Cubic W2MnRu from first principles

This crystal was modelled from Ta2MnRu (Fm-3m) by replacing Ta by W.

The geometry is from r2SCAN (our DFT code, 500 eV cutoff) under symmetry constraints. Values from the hybrid HSE06 (our DFT code) and PBEsol (our DFT code) follow a separate relaxation.

Computing times, on virtual CPUs of a shared AMD EPYC server
Method | k-points | One run
r2SCAN (our DFT code) | 10×10×10 | 45 s on 1 CPU
r2SCAN (VASP) | 10×10×10 | not given
PBEsol (our DFT code) | 10×10×10 | 28 s on 1 CPU
r2SCAN+SOC (VASP) | 10×10×10 | not given
rMS-RPBEl (VASP) | 10×10×10 | not given
revTPSS (VASP) | 10×10×10 | not given
HSE06 (our DFT code) | 8×8×8 | 61 s on 6 CPUs
HSE12 (our DFT code) | 8×8×8 | 58 s on 6 CPUs
RPA@PBEsol (VASP) | n/a | not given
PBEsol+DMFT (w2dynamics) | 18×18×18 | not given
One run is the wall time to compute the 4-atom cell from scratch, at fixed geometry with those k-points, plus any analysis of its bands, orbitals and charges, which differs between methods. The RPA's time for a cell covers about twenty starts of its program, on the primitive cell and several k-meshes, which count as one run. DMFT's k-points and times are for primitive cells, which can have fewer atoms, and one run covers its bands and all the iterations of its loop.

A machine-learned potential finds that this structure, once disturbed, distorts and gains at least 105 meV per atom. r2SCAN tends to overstate a metal's moments. The formation energy's elemental references include antiferromagnetic fcc Mn. The Fermi velocity is from interpolated bands, which at times puts it 10 to 20% too low. HSE06 tends to make a metal's bands too wide and its moments too large, so a GGA is often nearer to measurement. The density of states is a broadened average over interpolated bands, and can be 20% or more from the value at the Fermi level itself. Bulk W2MnRu was computed with parallel spins. At its relaxed geometry under PBEsol, the lower of two antiparallel starts ends within 15 meV per magnetic atom, so the true order is left open. That test may not hold for r2SCAN, which finds much larger moments.

Property | r2SCAN | HSE06 | PBEsol
Formation energy (eV/atom) | 0.303 | 0.488 | 0.263
Spin moment per atom (μB) | 0.55 | 0.46 | 0.36
Volume per atom (Å³) | 14.45 | 14.71 | 14.04
Density of states at E_F (states/eV per atom) | 0.98 | 0.71 | 1.40
Highest phonon at Γ (cm⁻¹) | 166 | n/a | 137
Mean Fermi velocity (10⁵ m/s) | 2.9 | n/a | 2.9

It has no band gap in r2SCAN, and the states at the Fermi level are mainly W d, Ru d and Mn d. It has none in HSE06 either. With 14×14×14 k-points in place of 10×10×10, r2SCAN gives a mean Fermi velocity of 3.2 × 10⁵ m/s. Dynamical mean-field theory (PBEsol+DMFT in w2dynamics; U = 6 eV and J = 0.76 eV on Mn d; U = 4.7 eV and J = 0.62 eV on Ru d) describes the paramagnet at 600 K. Such results depend on U and J. The paramagnet is a bad metal, in which d electrons of Mn scatter too strongly to form quasiparticles, so it has no mass enhancement. It has unscreened d moments of up to 1.7 μB.

At 0 K, r2SCAN finds no imaginary vibration at the zone centre, though PBEsol finds it unstable against strain. In r2SCAN it is unstable against its elements. The RPA's numerical error is about 5 meV per atom in a crystal with a clear gap and 15 in one without (40 in a magnetic metal), or at times three times that, so it doesn't resolve smaller differences. Its formation energies count from magnetic elements whose own energies can be 0.1 to 0.2 eV per atom off. In RPA@PBEsol (VASP), at the r2SCAN geometry and so with some strain energy, this crystal's formation energy from the elements is 0.290 eV/atom.

The crystal is cubic, Fm-3m (No. 225), with a = 6.137 Å. Its sites are Mn 4a (0, 0, 0); Ru 4b (0, 0, 1/2); W 8c (1/4, 1/4, 1/4).